Relaxed structures: In3Al3P2As4

One point defect at a time was put into In3Al3P2As4: In-on-Al antisite (next to 4 P); P-on-As antisite (site 4 of 4); As-on-In antisite (site 2 of 3). The perfect cell has 48 atoms. Its lattice was held, and the atoms relaxed.

A neutral In-on-Al antisite (next to 4 P) in In3Al3P2As4 (P3m1), 48-atom cell, relaxed in HSE06:
{"group": "P3m1", "cell": {"a": 8.223, "c": 20.241}, "sites": [["Al", "1a", 0, 0, 0.9618], ["Al", "1c", "2/3", "1/3", 0.3002], ["Al", "3d", 0.0001, 0.5, 0.9619], ["Al", "3d", 0.1674, 0.3349, 0.2987], ["Al", "3d", 0.5004, 0.0007, 0.4517], ["As", "1a", 0, 0, 0.8409], ["As", "1b", "1/3", "2/3", 0.9987], ["As", "1c", "2/3", "1/3", 0.1795], ["As", "1c", "2/3", "1/3", 0.6657], ["As", "3d", 0.0015, 0.5008, 0.8414], ["As", "3d", 0.1668, 0.3337, 0.662], ["As", "3d", 0.1675, 0.335, 0.1782], ["As", "3d", 0.3334, 0.1667, 0.9994], ["In", "1a", 0, 0, 0.4528], ["In", "1b", "1/3", "2/3", 0.1281], ["In", "1b", "1/3", "2/3", 0.612], ["In", "1c", "2/3", "1/3", 0.7942], ["In", "3d", 0.1666, 0.3332, 0.7913], ["In", "3d", 0.3335, 0.1668, 0.1297], ["In", "3d", 0.3368, 0.1684, 0.6142], ["P", "1a", 0, 0, 0.3275], ["P", "1b", "1/3", "2/3", 0.4856], ["P", "3d", 0.0001, 0.5001, 0.3342], ["P", "3d", 0.3488, 0.1744, 0.4884]]}

A neutral In-on-Al antisite (next to 4 P) in In3Al3P2As4 (P3m1), 48-atom cell, relaxed in PBEsol:
{"group": "P3m1", "cell": {"a": 8.204, "c": 20.182}, "sites": [["Al", "1a", 0, 0, 0.962], ["Al", "1c", "2/3", "1/3", 0.3005], ["Al", "3d", 0.0001, 0.5, 0.9621], ["Al", "3d", 0.1675, 0.335, 0.299], ["Al", "3d", 0.5002, 0.0004, 0.4519], ["As", "1a", 0, 0, 0.8409], ["As", "1b", "1/3", "2/3", 0.9987], ["As", "1c", "2/3", "1/3", 0.1796], ["As", "1c", "2/3", "1/3", 0.6658], ["As", "3d", 0.0018, 0.5009, 0.8414], ["As", "3d", 0.1668, 0.3337, 0.6619], ["As", "3d", 0.1675, 0.335, 0.1783], ["As", "3d", 0.3334, 0.1667, 0.9995], ["In", "1a", 0, 0, 0.4529], ["In", "1b", "1/3", "2/3", 0.128], ["In", "1b", "1/3", "2/3", 0.6118], ["In", "1c", "2/3", "1/3", 0.7942], ["In", "3d", 0.1666, 0.3331, 0.7911], ["In", "3d", 0.3335, 0.1668, 0.1297], ["In", "3d", 0.3369, 0.1685, 0.614], ["P", "1a", 0, 0, 0.3273], ["P", "1b", "1/3", "2/3", 0.4854], ["P", "3d", 0.0002, 0.5001, 0.3341], ["P", "3d", 0.3487, 0.1743, 0.4882]]}

A neutral In-on-Al antisite (next to 4 P) in In3Al3P2As4 (P3m1), 48-atom cell, relaxed in r2SCAN:
{"group": "P3m1", "cell": {"a": 8.221, "c": 20.263}, "sites": [["Al", "1a", 0, 0, 0.9618], ["Al", "1c", "2/3", "1/3", 0.3], ["Al", "3d", 0.0001, 0.5001, 0.9619], ["Al", "3d", 0.1674, 0.3349, 0.2985], ["Al", "3d", 0.5004, 0.0007, 0.4517], ["As", "1a", 0, 0, 0.8411], ["As", "1b", "1/3", "2/3", 0.9986], ["As", "1c", "2/3", "1/3", 0.1795], ["As", "1c", "2/3", "1/3", 0.666], ["As", "3d", 0.0016, 0.5008, 0.8416], ["As", "3d", 0.1668, 0.3337, 0.6622], ["As", "3d", 0.1675, 0.335, 0.1783], ["As", "3d", 0.3334, 0.1667, 0.9993], ["In", "1a", 0, 0, 0.4529], ["In", "1b", "1/3", "2/3", 0.128], ["In", "1b", "1/3", "2/3", 0.612], ["In", "1c", "2/3", "1/3", 0.7943], ["In", "3d", 0.1666, 0.3332, 0.7914], ["In", "3d", 0.3335, 0.1668, 0.1295], ["In", "3d", 0.3369, 0.1684, 0.6142], ["P", "1a", 0, 0, 0.3274], ["P", "1b", "1/3", "2/3", 0.4855], ["P", "3d", 0.0001, 0.5001, 0.3341], ["P", "3d", 0.3492, 0.1746, 0.4884]]}

A neutral In-on-Al antisite (next to 4 P) in In3Al3P2As4 (P3m1), 48-atom cell, relaxed in r2SCAN+D3(BJ)-ATM:
{"group": "P3m1", "cell": {"a": 8.192, "c": 20.182}, "sites": [["Al", "1a", 0, 0, 0.9619], ["Al", "1c", "2/3", "1/3", 0.3001], ["Al", "3d", 0.0001, 0.5001, 0.962], ["Al", "3d", 0.1675, 0.3349, 0.2986], ["Al", "3d", 0.5003, 0.0006, 0.4516], ["As", "1a", 0, 0, 0.8412], ["As", "1b", "1/3", "2/3", 0.9986], ["As", "1c", "2/3", "1/3", 0.1796], ["As", "1c", "2/3", "1/3", 0.6661], ["As", "3d", 0.0017, 0.5009, 0.8417], ["As", "3d", 0.1668, 0.3337, 0.6621], ["As", "3d", 0.1675, 0.335, 0.1783], ["As", "3d", 0.3334, 0.1667, 0.9993], ["In", "1a", 0, 0, 0.4529], ["In", "1b", "1/3", "2/3", 0.1279], ["In", "1b", "1/3", "2/3", 0.6119], ["In", "1c", "2/3", "1/3", 0.7944], ["In", "3d", 0.1666, 0.3332, 0.7913], ["In", "3d", 0.3335, 0.1668, 0.1295], ["In", "3d", 0.3369, 0.1685, 0.6141], ["P", "1a", 0, 0, 0.3273], ["P", "1b", "1/3", "2/3", 0.4854], ["P", "3d", 0.0002, 0.5001, 0.334], ["P", "3d", 0.3493, 0.1746, 0.4882]]}

A neutral P-on-As antisite (site 4 of 4) in In3Al3P2As4 (P3m1), 48-atom cell, relaxed in HSE06:
{"group": "P3m1", "cell": {"a": 8.223, "c": 20.241}, "sites": [["Al", "1b", "1/3", "2/3", 0.2969], ["Al", "1c", "2/3", "1/3", 0.4514], ["Al", "1c", "2/3", "1/3", 0.9635], ["Al", "3d", 0.1668, 0.3337, 0.9621], ["Al", "3d", 0.1671, 0.3341, 0.451], ["Al", "3d", 0.3329, 0.1664, 0.3002], ["As", "1a", 0, 0, 0.9997], ["As", "1b", "1/3", "2/3", 0.6618], ["As", "1c", "2/3", "1/3", 0.8421], ["As", "3d", 0.0011, 0.5006, 0.0008], ["As", "3d", 0.1668, 0.3335, 0.8412], ["As", "3d", 0.3332, 0.1666, 0.662], ["As", "3d", 0.3337, 0.1668, 0.1795], ["In", "1a", 0, 0, 0.1301], ["In", "1a", 0, 0, 0.6118], ["In", "1b", "1/3", "2/3", 0.7913], ["In", "3d", 0.0061, 0.5031, 0.1315], ["In", "3d", 0.3338, 0.1669, 0.7917], ["In", "3d", 0.5001, 0.0001, 0.6121], ["P", "1a", 0, 0, 0.4849], ["P", "1b", "1/3", "2/3", 0.1795], ["P", "1c", "2/3", "1/3", 0.3341], ["P", "3d", 0, 0.5, 0.4855], ["P", "3d", 0.1673, 0.3345, 0.3335]]}

A neutral P-on-As antisite (site 4 of 4) in In3Al3P2As4 (P3m1), 48-atom cell, relaxed in PBEsol:
{"group": "P3m1", "cell": {"a": 8.204, "c": 20.182}, "sites": [["Al", "1a", 0, 0, 0.2971], ["Al", "1b", "1/3", "2/3", 0.4516], ["Al", "1b", "1/3", "2/3", 0.9638], ["Al", "3d", 0.3325, 0.1663, 0.4512], ["Al", "3d", 0.333, 0.1665, 0.9623], ["Al", "3d", 0.5002, 0.0005, 0.3004], ["As", "1a", 0, 0, 0.6617], ["As", "1b", "1/3", "2/3", 0.8422], ["As", "1c", "2/3", "1/3", 0.9997], ["As", "3d", 0.0004, 0.5002, 0.1795], ["As", "3d", 0.1661, 0.3322, 0.0009], ["As", "3d", 0.3331, 0.1666, 0.8411], ["As", "3d", 0.5001, 0.0001, 0.6619], ["In", "1a", 0, 0, 0.7911], ["In", "1c", "2/3", "1/3", 0.13], ["In", "1c", "2/3", "1/3", 0.6115], ["In", "3d", 0.0005, 0.5003, 0.7915], ["In", "3d", 0.1635, 0.327, 0.1315], ["In", "3d", 0.1667, 0.3335, 0.6119], ["P", "1a", 0, 0, 0.1795], ["P", "1b", "1/3", "2/3", 0.334], ["P", "1c", "2/3", "1/3", 0.4847], ["P", "3d", 0.1667, 0.3333, 0.4853], ["P", "3d", 0.3321, 0.166, 0.3334]]}

A neutral P-on-As antisite (site 4 of 4) in In3Al3P2As4 (P3m1), 48-atom cell, relaxed in r2SCAN:
{"group": "P3m1", "cell": {"a": 8.221, "c": 20.263}, "sites": [["Al", "1a", 0, 0, 0.2968], ["Al", "1b", "1/3", "2/3", 0.4514], ["Al", "1b", "1/3", "2/3", 0.9635], ["Al", "3d", 0.3326, 0.1663, 0.451], ["Al", "3d", 0.333, 0.1665, 0.9622], ["Al", "3d", 0.5002, 0.0004, 0.2999], ["As", "1a", 0, 0, 0.662], ["As", "1b", "1/3", "2/3", 0.8424], ["As", "1c", "2/3", "1/3", 0.9996], ["As", "3d", 0.0003, 0.5002, 0.1795], ["As", "3d", 0.1661, 0.3322, 0.0007], ["As", "3d", 0.3331, 0.1666, 0.8414], ["As", "3d", 0.5, 0.0001, 0.6622], ["In", "1a", 0, 0, 0.7914], ["In", "1c", "2/3", "1/3", 0.1299], ["In", "1c", "2/3", "1/3", 0.6118], ["In", "3d", 0.0004, 0.5002, 0.7917], ["In", "3d", 0.1636, 0.3273, 0.1313], ["In", "3d", 0.1667, 0.3334, 0.6121], ["P", "1a", 0, 0, 0.1796], ["P", "1b", "1/3", "2/3", 0.3341], ["P", "1c", "2/3", "1/3", 0.4849], ["P", "3d", 0.1667, 0.3333, 0.4854], ["P", "3d", 0.3322, 0.1661, 0.3334]]}

A neutral P-on-As antisite (site 4 of 4) in In3Al3P2As4 (P3m1), 48-atom cell, relaxed in r2SCAN+D3(BJ)-ATM:
{"group": "P3m1", "cell": {"a": 8.192, "c": 20.182}, "sites": [["Al", "1a", 0, 0, 0.297], ["Al", "1b", "1/3", "2/3", 0.4514], ["Al", "1b", "1/3", "2/3", 0.9636], ["Al", "3d", 0.3326, 0.1663, 0.451], ["Al", "3d", 0.333, 0.1665, 0.9623], ["Al", "3d", 0.5002, 0.0004, 0.3], ["As", "1a", 0, 0, 0.662], ["As", "1b", "1/3", "2/3", 0.8425], ["As", "1c", "2/3", "1/3", 0.9995], ["As", "3d", 0.0004, 0.5002, 0.1796], ["As", "3d", 0.1661, 0.3322, 0.0007], ["As", "3d", 0.3331, 0.1666, 0.8415], ["As", "3d", 0.5, 0.0001, 0.6622], ["In", "1a", 0, 0, 0.7913], ["In", "1c", "2/3", "1/3", 0.1298], ["In", "1c", "2/3", "1/3", 0.6117], ["In", "3d", 0.0005, 0.5002, 0.7917], ["In", "3d", 0.1636, 0.3273, 0.1313], ["In", "3d", 0.1667, 0.3335, 0.612], ["P", "1a", 0, 0, 0.1796], ["P", "1b", "1/3", "2/3", 0.334], ["P", "1c", "2/3", "1/3", 0.4848], ["P", "3d", "1/6", 0.3333, 0.4853], ["P", "3d", 0.3322, 0.1661, 0.3334]]}

A neutral As-on-In antisite (site 2 of 3) in In3Al3P2As4 (P3m1), 48-atom cell, relaxed in HSE06:
{"group": "P3m1", "cell": {"a": 8.223, "c": 20.241}, "sites": [["Al", "1b", "1/3", "2/3", 0.2987], ["Al", "1c", "2/3", "1/3", 0.4516], ["Al", "1c", "2/3", "1/3", 0.9629], ["Al", "3d", 0.1652, 0.3304, 0.4501], ["Al", "3d", 0.1667, 0.3333, 0.9628], ["Al", "3d", 0.3328, 0.1664, 0.3006], ["As", "1a", 0, 0, 0.0003], ["As", "1a", 0, 0, 0.614], ["As", "1b", "1/3", "2/3", 0.1783], ["As", "1b", "1/3", "2/3", 0.6627], ["As", "1c", "2/3", "1/3", 0.8422], ["As", "3d", 0.1669, 0.3338, 0.8419], ["As", "3d", 0.3279, 0.1639, 0.6633], ["As", "3d", 0.3337, 0.1669, 0.1797], ["As", "3d", 0.5001, 0.0001, 0], ["In", "1a", 0, 0, 0.1308], ["In", "1b", "1/3", "2/3", 0.7922], ["In", "3d", 0.002, 0.501, 0.6112], ["In", "3d", 0.3335, 0.1668, 0.7931], ["In", "3d", 0.5003, 0.0005, 0.1302], ["P", "1a", 0, 0, 0.4789], ["P", "1c", "2/3", "1/3", 0.3344], ["P", "3d", 0.0003, 0.5002, 0.4851], ["P", "3d", 0.1678, 0.3356, 0.333]]}

A neutral As-on-In antisite (site 2 of 3) in In3Al3P2As4 (P3m1), 48-atom cell, relaxed in PBEsol:
{"group": "P3m1", "cell": {"a": 8.204, "c": 20.182}, "sites": [["Al", "1b", "1/3", "2/3", 0.2995], ["Al", "1c", "2/3", "1/3", 0.4519], ["Al", "1c", "2/3", "1/3", 0.9628], ["Al", "3d", 0.1658, 0.3316, 0.4509], ["Al", "3d", 0.1666, 0.3333, 0.9628], ["Al", "3d", 0.3329, 0.1664, 0.301], ["As", "1a", 0, 0, 0.0002], ["As", "1a", 0, 0, 0.6124], ["As", "1b", "1/3", "2/3", 0.1788], ["As", "1b", "1/3", "2/3", 0.6627], ["As", "1c", "2/3", "1/3", 0.8418], ["As", "3d", 0.1667, 0.3334, 0.8416], ["As", "3d", 0.3283, 0.1642, 0.6624], ["As", "3d", 0.3336, 0.1668, 0.1799], ["As", "3d", 0.5, 0.0001, 0.9999], ["In", "1a", 0, 0, 0.1306], ["In", "1b", "1/3", "2/3", 0.7921], ["In", "3d", 0.0017, 0.5009, 0.6113], ["In", "3d", 0.3336, 0.1668, 0.7922], ["In", "3d", 0.5002, 0.0004, 0.1301], ["P", "1a", 0, 0, 0.4807], ["P", "1c", "2/3", "1/3", 0.3344], ["P", "3d", 0.0003, 0.5002, 0.4851], ["P", "3d", 0.1674, 0.3349, 0.3335]]}

A neutral As-on-In antisite (site 2 of 3) in In3Al3P2As4 (P3m1), 48-atom cell, relaxed in r2SCAN:
{"group": "P3m1", "cell": {"a": 8.221, "c": 20.263}, "sites": [["Al", "1b", "1/3", "2/3", 0.2987], ["Al", "1c", "2/3", "1/3", 0.4516], ["Al", "1c", "2/3", "1/3", 0.963], ["Al", "3d", 0.1653, 0.3307, 0.4502], ["Al", "3d", 0.1667, 0.3333, 0.9627], ["Al", "3d", 0.3329, 0.1664, 0.3003], ["As", "1a", 0, 0, 0.0001], ["As", "1a", 0, 0, 0.614], ["As", "1b", "1/3", "2/3", 0.1785], ["As", "1b", "1/3", "2/3", 0.6629], ["As", "1c", "2/3", "1/3", 0.8425], ["As", "3d", 0.1669, 0.3337, 0.8421], ["As", "3d", 0.3287, 0.1644, 0.6633], ["As", "3d", 0.3337, 0.1668, 0.1797], ["As", "3d", 0.5, 0, 0.9998], ["In", "1a", 0, 0, 0.1305], ["In", "1b", "1/3", "2/3", 0.7923], ["In", "3d", 0.002, 0.501, 0.6113], ["In", "3d", 0.3337, 0.1669, 0.793], ["In", "3d", 0.5002, 0.0004, 0.13], ["P", "1a", 0, 0, 0.4793], ["P", "1c", "2/3", "1/3", 0.3343], ["P", "3d", 0.0003, 0.5002, 0.4851], ["P", "3d", 0.1677, 0.3353, 0.3331]]}

A neutral As-on-In antisite (site 2 of 3) in In3Al3P2As4 (P3m1), 48-atom cell, relaxed in r2SCAN+D3(BJ)-ATM:
{"group": "P3m1", "cell": {"a": 8.192, "c": 20.182}, "sites": [["Al", "1b", "1/3", "2/3", 0.2988], ["Al", "1c", "2/3", "1/3", 0.4516], ["Al", "1c", "2/3", "1/3", 0.9631], ["Al", "3d", 0.1654, 0.3308, 0.4503], ["Al", "3d", 0.1666, 0.3332, 0.9628], ["Al", "3d", 0.3329, 0.1664, 0.3004], ["As", "1a", 0, 0, 0.0001], ["As", "1a", 0, 0, 0.6137], ["As", "1b", "1/3", "2/3", 0.1786], ["As", "1b", "1/3", "2/3", 0.663], ["As", "1c", "2/3", "1/3", 0.8426], ["As", "3d", 0.1668, 0.3336, 0.8421], ["As", "3d", 0.3286, 0.1643, 0.6632], ["As", "3d", 0.3338, 0.1669, 0.1798], ["As", "3d", 0.5, 0, 0.9998], ["In", "1a", 0, 0, 0.1306], ["In", "1b", "1/3", "2/3", 0.7923], ["In", "3d", 0.002, 0.501, 0.6112], ["In", "3d", 0.3337, 0.1669, 0.7929], ["In", "3d", 0.5002, 0.0004, 0.1299], ["P", "1a", 0, 0, 0.4792], ["P", "1c", "2/3", "1/3", 0.3343], ["P", "3d", 0.0004, 0.5002, 0.485], ["P", "3d", 0.1677, 0.3353, 0.3331]]}
